Computed properties of Y3SbSe2 (Immm)

This crystal was modelled from Y3SbTe2 (Immm) by replacing Te by Se.

How was it computed?
r2SCAN: meta-GGA DFT, gave the structure
PBEsol: plane-wave DFT, relaxed for itself
MACE-MPA-0: machine-learned potential, relaxed for itself
HSEsol: hybrid DFT, relaxed for itself

Computing times, on virtual CPUs of a shared Intel Xeon server
Method | k-points | One run
r2SCAN | 8×8×8 | 2.8 min on 2 CPUs
PBEsol | 8×8×8 | 97 s on 1 CPU
r2SCAN+D3(BJ) | 8×8×8 | 1.9 min on 1 CPU
HSEsol | 7×7×7 | 1.8 min on 6 CPUs
HSE06 | 7×7×7 | 1.7 min on 6 CPUs
MACE-MPA-0 | n/a | under 1 s on 1 CPU
One run is the wall time to compute the 6-atom cell from scratch, at fixed geometry with those k-points, plus any analysis of its bands, orbitals and charges, which differs between methods.

HSEsol tends to make a metal's bands too wide and its moments too large, so a GGA is often nearer to measurement. HSEsol is HSE06's screened hybrid on PBEsol in place of PBE. The density of states is a broadened average over interpolated bands, and can be 20% or more from the value at the Fermi level itself.

Where are the atoms?
The crystal is orthorhombic, Immm (No. 71), with a = 4.187 Å, b = 5.935 Å, c = 12.523 Å. Its sites are Y 2a (0, 0, 0), 4i (0, 0, 0.3266); Sb 2d (0, 1/2, 0); Se 4j (1/2, 0, 0.1652).

What does the calculation predict?
Property | r2SCAN | PBEsol | MACE-MPA-0 | HSEsol
Formation energy (eV/atom) | −1.826 | −1.642 | −1.578 | n/a
Volume per atom (Å³) | 25.93 | 24.93 | 25.96 | 24.96
Bulk modulus (GPa) | n/a | 78 | 66 | n/a
Density of states at E_F (states/eV per atom) | 0.42 | 0.42 | n/a | 0.36
Shear modulus (GPa) | n/a | 41 | 35 | n/a
Debye temperature from elasticity (K) | n/a | 295 | 275 | n/a
Highest phonon at Γ (cm⁻¹) | 219 | 225 | 190 | n/a

It has no band gap in r2SCAN, and the states at the Fermi level are mainly Y d. It has none in HSEsol or HSE06 either.

What is known of its stability?
At 0 K, r2SCAN finds no imaginary vibration at the zone centre.